Orthorhombic Zr3Hf2TiGeSi2 from first principles

Zr3Hf2TiGeSi2 was modelled from Zr3Ti3GeSi2 (P-62m) by replacing 66.7% of the Ti by Hf in an ordered pattern.

Method
r2SCAN: meta-GGA DFT (VASP), gave the structure
PBEsol: plane-wave DFT (Quantum ESPRESSO), relaxed for itself
PET-MAD-S 1.6: machine-learned potential, relaxed for itself
MS-B86bl: meta-GGA DFT (VASP), at the r2SCAN geometry

Computing times, on virtual CPUs of a shared Intel Xeon server
Method | k-points | One run
r2SCAN (VASP) | 6×6×9 | not given
r2SCAN (GPAW) | 6×6×9 | 6.2 min on 8 CPUs
PBEsol (Quantum ESPRESSO) | 6×6×9 | not given
MS-B86bl (VASP) | 6×6×9 | not given
PET-MAD-S 1.6 | n/a | under 1 s on 1 CPU
PBEsol+DMFT (w2dynamics) | 10×6×6 | not given
One run is the wall time to compute the 9-atom cell from scratch, at fixed geometry with those k-points, plus any analysis of its bands, orbitals and charges, which differs between methods. DMFT's k-points and times are for primitive cells, which can have fewer atoms, and one run covers its bands and all the iterations of its loop.

MS-B86bl is a meta-GGA “made simple”, meant for molecules on metals. The density of states is a broadened average over interpolated bands, and can be 20% or more from the value at the Fermi level itself.

Structure
Orthorhombic, Amm2 (No. 38), with a = 3.739 Å, b = 12.608 Å, c = 7.216 Å
Si 4e (1/2, 0.1648, 0.496)
Hf 4e (1/2, 0.3719, 0.372)
Ti 2b (1/2, 0, 0.258)
Ge 2a (0, 0, 0.013)
Zr 4d (0, 0.2024, 0.204), 2a (0, 0, 0.588)

Properties
Property | r2SCAN | PBEsol | PET-MAD-S 1.6 | MS-B86bl
Formation energy (eV/atom) | −0.782 | −0.781 | −0.763 | n/a
Volume per atom (Å³) | 18.90 | 18.48 | 19.04 | n/a
Bulk modulus (GPa) | n/a | n/a | 119 | n/a
Density of states within 0.4 eV of E_F (states/eV per atom) | 0.59 | 0.69 | n/a | 0.66

It has no band gap in r2SCAN, and the states at the Fermi level are mainly Zr d, Hf d and Ti d. Dynamical mean-field theory (PBEsol+DMFT in w2dynamics; U = 3.7 eV and J = 0.57 eV on Ti d) describes the paramagnet at 600 K. Such results depend on U and J. The paramagnet is a Fermi liquid. It has a mass enhancement of 1.0 and no large unscreened d moment.

Stability
At 0 K, PET-MAD-S 1.6 finds no imaginary vibration in a supercell of 18 atoms. Its r2SCAN energy of mixing from Zr3Ti3GeSi2 and Zr3Hf3GeSi2 in the P-62m structure is +5 meV/atom.